Tetragonal Na2BaNb2O7 from first principles

This crystal was built from Li2SrNb2O7 (I4/mmm) by replacing Sr by Ba, then replacing Li by Na.

How was it computed?
r2SCAN: meta-GGA DFT (VASP), gave the structure
G0W0@HSE06: many-body GW (VASP), at the r2SCAN geometry
PBEsol: plane-wave DFT (VASP), relaxed for itself

Computing times, on virtual CPUs of a shared AMD EPYC server
Method | k-points | One run
r2SCAN (VASP) | 8×8×8 | 3.1 min on 12 CPUs
PBEsol (VASP) | 8×8×8 | 3 min on 4 CPUs
TPSS (VASP) | 8×8×8 | 11 min on 4 CPUs
TASK (VASP) | 8×8×8 | 5.1 min on 4 CPUs
G0W0@HSE06 (VASP) | 3×3×3 | 32 min on 16 CPUs
evGW0@PBEsol (VASP) | 3×3×3 | 19 min on 16 CPUs
One run is the wall time to compute the 12-atom cell from scratch, at fixed geometry with those k-points, plus any analysis of its bands, orbitals and charges, which differs between methods.

A machine-learned potential finds that this structure, once disturbed, distorts and gains at least 7 meV per atom. The G0W0@HSE06 k-mesh misses a band edge, which was reached by a step of 0.17 eV along the r2SCAN bands.

Where are the atoms?
The crystal is tetragonal (I4/mmm). Its primitive cell in POSCAR format:
Na2BaNb2O7
1.0
-4.049 0 0
0 4.049 0
2.0245 2.0245 -9.7863
Na O Ba Nb
2 7 1 2
Direct
0.75 0.75 0.5
0.25 0.25 0.5
0.8985 0.6015 0.7971
0.3985 0.1015 0.7971
0.2966 0.7034 0.5931
0.6015 0.8985 0.2029
0.7034 0.2966 0.4069
0.5 0.5 0
0.1015 0.3985 0.2029
0 0 0
0.6088 0.3912 0.2176
0.3912 0.6088 0.7824

What is known of its stability?
At 0 K, the machine-learned potential MACE-MPA-0 finds it unstable, with imaginary vibration at the zone centre (down to 193i cm⁻¹).

What does the calculation predict?
Band gap (eV): r2SCAN gives 2.06, G0W0@HSE06 gives 3.40, PBEsol gives 1.63
Formation energy (eV/atom): r2SCAN gives −2.869, PBEsol gives −2.681
Volume per atom (Å³): r2SCAN gives 13.37, PBEsol gives 13.32
Harmonic-mean electron mass (m_e): r2SCAN gives 0.459, PBEsol gives 0.418

In r2SCAN the gap is indirect; the valence edge is mainly O p; the conduction edge is mainly Nb d. The self-consistent evGW0@PBEsol in the program VASP gives a band gap of 3.40 eV.